Relaxed structures: Zn4STe3

One point defect at a time was put into Zn4STe3: S vacancy; Te-on-Zn antisite (next to 1 S and 3 Te); Te interstitial. The perfect cell has 32 atoms. Its lattice was held, and the atoms relaxed.

Zn4STe3 (Amm2), relaxed in HSE06:
{"group": "Amm2", "cell": {"a": 4.224, "b": 8.452, "c": 11.93}, "sites": [["S", "2a", 0, 0, 0.8743], ["Te", "2a", 0, 0, 0.3774], ["Te", "4e", 0.5, 0.2489, 0.6248], ["Zn", "2b", 0.5, 0, 0.2501], ["Zn", "2b", 0.5, 0, 0.7644], ["Zn", "4d", 0, 0.2307, 0.9921]]}

A neutral S vacancy in Zn4STe3 (Amm2), 32-atom cell, relaxed in HSE06:
{"group": "Cmm2", "cell": {"a": 8.448, "b": 16.904, "c": 11.93}, "sites": [["S", "2b", 0, 0.5, 0.122], ["S", "4e", 0, 0.2482, 0.6263], ["Te", "2a", 0, 0, 0.6251], ["Te", "2b", 0, 0.5, 0.6162], ["Te", "4e", 0, 0.2353, 0.1115], ["Te", "8f", 0.2458, 0.1248, 0.8752], ["Te", "8f", 0.2486, 0.3709, 0.3744], ["Zn", "4c", 0.25, 0.25, 0.235], ["Zn", "4c", 0.25, 0.25, 0.7389], ["Zn", "4d", 0.1902, 0.5, 0.2632], ["Zn", "4d", 0.2419, 0.5, 0.7497], ["Zn", "4e", 0, 0.0762, 0.0092], ["Zn", "4e", 0, 0.1325, 0.51], ["Zn", "4e", 0, 0.3618, 0.5102], ["Zn", "4e", 0, 0.3734, 0.002]]}

A neutral S vacancy in Zn4STe3 (Amm2), 32-atom cell, relaxed in PBEsol:
{"group": "Cmm2", "cell": {"a": 8.346, "b": 16.694, "c": 11.765}, "sites": [["S", "2b", 0, 0.5, 0.1191], ["S", "4e", 0, 0.2484, 0.6271], ["Te", "2a", 0, 0, 0.6249], ["Te", "2b", 0, 0.5, 0.6164], ["Te", "4e", 0, 0.2342, 0.1096], ["Te", "8f", 0.2437, 0.1247, 0.8765], ["Te", "8f", 0.2485, 0.3705, 0.3739], ["Zn", "4c", 0.25, 0.25, 0.2341], ["Zn", "4c", 0.25, 0.25, 0.7389], ["Zn", "4d", 0.1906, 0.5, 0.2614], ["Zn", "4d", 0.2423, 0.5, 0.7499], ["Zn", "4e", 0, 0.0757, 0.0132], ["Zn", "4e", 0, 0.133, 0.5097], ["Zn", "4e", 0, 0.3619, 0.51], ["Zn", "4e", 0, 0.3743, 0.0019]]}

A neutral S vacancy in Zn4STe3 (Amm2), 32-atom cell, relaxed in r2SCAN:
{"group": "Cmm2", "cell": {"a": 8.408, "b": 16.818, "c": 11.861}, "sites": [["S", "2b", 0, 0.5, 0.1211], ["S", "4e", 0, 0.2484, 0.6264], ["Te", "2a", 0, 0, 0.6249], ["Te", "2b", 0, 0.5, 0.6164], ["Te", "4e", 0, 0.2352, 0.1115], ["Te", "8f", 0.2455, 0.1246, 0.8755], ["Te", "8f", 0.2486, 0.3709, 0.3742], ["Zn", "4c", 0.25, 0.25, 0.235], ["Zn", "4c", 0.25, 0.25, 0.739], ["Zn", "4d", 0.1896, 0.5, 0.2628], ["Zn", "4d", 0.2421, 0.5, 0.7495], ["Zn", "4e", 0, 0.0754, 0.0102], ["Zn", "4e", 0, 0.1327, 0.5099], ["Zn", "4e", 0, 0.3619, 0.5101], ["Zn", "4e", 0, 0.3736, 0.0021]]}

A neutral Te-on-Zn antisite (next to 1 S and 3 Te) in Zn4STe3 (Amm2), 32-atom cell, relaxed in HSE06:
32
Lattice="8.4481 0 0 -4.2241 -8.4521 0 0 0 -11.9301" pbc="T T T"
Te 2.042 -2.117 -10.531
Te -2.173 -6.31 -10.428
Te 2.067 -6.285 -10.405
Te 6.355 -2.098 -10.411
Zn 2.191 -0.029 -9.032
Zn 2.058 -8.414 -8.939
Zn 1.998 -4.114 -8.793
Zn 6.313 -4.23 -8.734
S 4.12 -3.667 -7.795
Te 0.058 -0.207 -7.494
Te -0.017 -8.32 -7.4
S -0.012 -4.205 -7.404
Te 4.908 -6.091 -6.56
Zn 4.147 -2.12 -6.053
Zn 0.209 -6.123 -5.967
Zn -0.044 -2.376 -5.888
Te 2.204 -6.475 -4.351
Te 2.083 -2.151 -4.393
Te 6.237 -2.127 -4.439
Te -1.895 -6.478 -4.326
Zn 2.049 -4.344 -2.952
Zn 6.24 -4.256 -2.961
Zn 6.114 0 -2.741
Zn 1.989 -0.148 -2.641
S 4.115 -8.45 -1.477
Te -0.077 -4.238 -1.454
Te 4.167 -4.25 -1.428
S 4.107 -0.048 -1.385
Zn -0.057 -6.498 -0.054
Zn 4.168 -6.516 -0.073
Zn -0.076 -1.929 -0.129
Zn 4.227 -2.008 -0.028

A neutral Te-on-Zn antisite (next to 1 S and 3 Te) in Zn4STe3 (Amm2), 32-atom cell, relaxed in PBEsol:
32
Lattice="8.3457 0 0 -4.1729 -8.347 0 0 0 -11.7654" pbc="T T T"
Te 2.013 -2.104 -10.39
Te -2.146 -6.256 -10.316
Te 2.036 -6.219 -10.261
Te 6.29 -2.141 -10.223
Zn 2.139 -0.039 -8.905
Zn 2.031 -8.338 -8.823
Zn 1.923 -4.076 -8.671
Zn -2.086 -4.297 -8.536
S 4.016 -3.539 -7.735
Te 0.037 -0.144 -7.384
Te -0.029 -8.195 -7.305
S 0.001 -4.15 -7.275
Te 4.828 -5.842 -6.508
Zn 4.063 -2.061 -5.958
Zn 0.231 -6.037 -5.86
Zn -0.052 -2.3 -5.822
Te 6.147 -2.106 -4.386
Te -1.847 -6.399 -4.258
Te 2.252 -6.427 -4.322
Te 2.041 -2.123 -4.321
Zn 2.045 -4.312 -2.935
Zn 6.19 -4.215 -2.923
Zn 6.048 -0.017 -2.695
Zn 1.967 -0.138 -2.594
S 8.221 -0.006 -1.461
Te -0.048 -4.19 -1.44
Te 4.129 -4.194 -1.414
S 4.068 -0.065 -1.362
Zn -0.046 -6.432 -0.071
Zn 4.103 -6.44 -0.086
Zn -0.09 -1.91 -0.124
Zn 4.2 -1.991 -0.005

A neutral Te-on-Zn antisite (next to 1 S and 3 Te) in Zn4STe3 (Amm2), 32-atom cell, relaxed in r2SCAN:
32
Lattice="8.4077 0 0 -4.2039 -8.409 0 0 0 -11.8614" pbc="T T T"
Te 2.031 -2.108 -10.474
Te -2.158 -6.294 -10.387
Te 2.059 -6.262 -10.345
Te 6.328 -2.116 -10.337
Zn 2.169 -0.034 -8.977
Zn 2.051 -8.388 -8.893
Zn -2.118 -4.263 -8.652
Zn 1.96 -4.097 -8.747
S 4.068 -3.604 -7.772
Te 0.047 -0.183 -7.452
Te -0.018 -8.267 -7.364
S -0.005 -4.186 -7.35
Te 4.868 -5.967 -6.545
Zn 4.112 -2.088 -6.011
Zn 0.215 -6.091 -5.918
Zn -0.047 -2.345 -5.866
Te 2.064 -2.142 -4.365
Te 6.204 -2.125 -4.419
Te 2.21 -6.456 -4.325
Te -1.877 -6.44 -4.289
Zn 2.05 -4.328 -2.941
Zn 6.23 -4.238 -2.939
Zn 6.089 -0.015 -2.718
Zn 1.981 -0.143 -2.623
S 8.294 -0.004 -1.469
Te -0.059 -4.215 -1.443
Te 4.157 -4.228 -1.426
S 4.093 -0.059 -1.374
Zn -0.047 -6.473 -0.062
Zn 4.144 -6.485 -0.081
Zn -0.081 -1.919 -0.125
Zn 4.216 -2.005 -0.02

A neutral Te interstitial in Zn4STe3 (Amm2), 32-atom cell, relaxed in HSE06:
33
Lattice="8.4481 0 0 -4.2241 -8.4521 0 0 0 -11.9301" pbc="T T T"
Te 2.235 -6.383 -10.587
Te 6.266 -2.02 -10.57
Te -2.097 -6.263 -10.394
Te 2.075 -2.089 -10.431
Zn 2.114 -8.427 -8.98
Zn 2.302 -4.272 -8.959
Zn 5.904 -4.051 -8.964
Zn -2.091 -8.409 -8.926
S 0.567 -5.31 -7.861
Te 4.223 -8.239 -7.455
S 4.069 -4.189 -7.433
Te 4.247 -0.224 -7.449
Te -0.957 -3.756 -6.917
Zn 4.296 -6.076 -6.032
Zn 4.156 -2.332 -5.987
Zn 0.222 -6.608 -5.883
Zn -0.025 -1.662 -5.698
Te -2.024 -6.347 -4.462
Te 2.265 -6.359 -4.332
Te 2.128 -2.034 -4.346
Te 6.203 -1.93 -4.287
Zn -2.085 -4.186 -3.007
Zn 2.095 -4.203 -2.92
Zn -2.099 -8.36 -2.753
Zn 2.079 -8.353 -2.6
Te 4.25 -4.199 -1.464
S 0.042 -0.012 -1.484
S -0.056 -8.345 -1.427
Te -0.014 -4.202 -1.444
Zn 4.351 -6.521 -0.151
Zn 0 -1.945 -0.106
Zn 4.144 -1.884 -0.144
Zn 0.011 -6.421 -0.027

A neutral Te interstitial in Zn4STe3 (Amm2), 32-atom cell, relaxed in PBEsol:
33
Lattice="8.3457 0 0 -4.1729 -8.347 0 0 0 -11.7654" pbc="T T T"
Te 2.22 -6.301 -10.443
Te 6.196 -1.997 -10.419
Te 2.053 -2.059 -10.294
Te -2.063 -6.172 -10.239
Zn 2.084 -8.319 -8.854
Zn -2.058 -8.303 -8.808
Zn 2.262 -4.209 -8.833
Zn 5.818 -3.989 -8.816
S 0.515 -5.273 -7.844
Te 4.175 -8.133 -7.361
S 3.999 -4.14 -7.321
Te 4.196 -0.23 -7.341
Te -0.968 -3.72 -6.764
Zn 4.252 -6 -5.944
Zn 4.115 -2.316 -5.893
Zn 0.224 -6.497 -5.837
Zn -0.004 -1.632 -5.622
Te -1.992 -6.276 -4.404
Te 2.237 -6.279 -4.285
Te 2.115 -2.005 -4.272
Te 6.135 -1.902 -4.227
Zn -2.064 -4.139 -2.971
Zn 2.067 -4.155 -2.879
Zn -2.075 -8.25 -2.703
Zn 2.049 -8.234 -2.552
S 0.037 -0.018 -1.469
S -0.055 -8.239 -1.404
Te -0.019 -4.156 -1.423
Te 4.199 -4.153 -1.441
Zn 4.321 -6.45 -0.151
Zn 0 -1.924 -0.108
Zn 4.099 -1.862 -0.145
Zn 0.016 -6.345 -0.02

A neutral Te interstitial in Zn4STe3 (Amm2), 32-atom cell, relaxed in r2SCAN:
33
Lattice="8.4077 0 0 -4.2039 -8.409 0 0 0 -11.8614" pbc="T T T"
Te 2.234 -6.358 -10.54
Te 6.232 -2.011 -10.511
Te 2.057 -2.079 -10.37
Te -2.081 -6.233 -10.329
Zn -2.082 -8.37 -8.871
Zn 2.105 -8.385 -8.931
Zn 2.304 -4.257 -8.92
Zn 5.874 -4.032 -8.908
S 0.586 -5.289 -7.823
Te 4.2 -8.188 -7.412
S 4.048 -4.165 -7.389
Te 4.227 -0.231 -7.406
Te -0.938 -3.723 -6.885
Zn 4.271 -6.037 -5.993
Zn 0.217 -6.576 -5.855
Zn 4.134 -2.325 -5.946
Zn -0.032 -1.641 -5.66
Te -2.018 -6.316 -4.435
Te 2.247 -6.324 -4.307
Te 2.111 -2.025 -4.32
Te 6.169 -1.915 -4.252
Zn -2.077 -4.165 -2.989
Zn 2.084 -4.181 -2.902
Zn -2.089 -8.319 -2.735
Zn 2.066 -8.303 -2.573
Te 4.229 -4.178 -1.455
S 0.044 -0.017 -1.477
S -0.061 -8.301 -1.416
Te -0.016 -4.183 -1.437
Zn 4.346 -6.493 -0.157
Zn -0.006 -1.937 -0.108
Zn 4.117 -1.872 -0.142
Zn 0.013 -6.389 -0.027
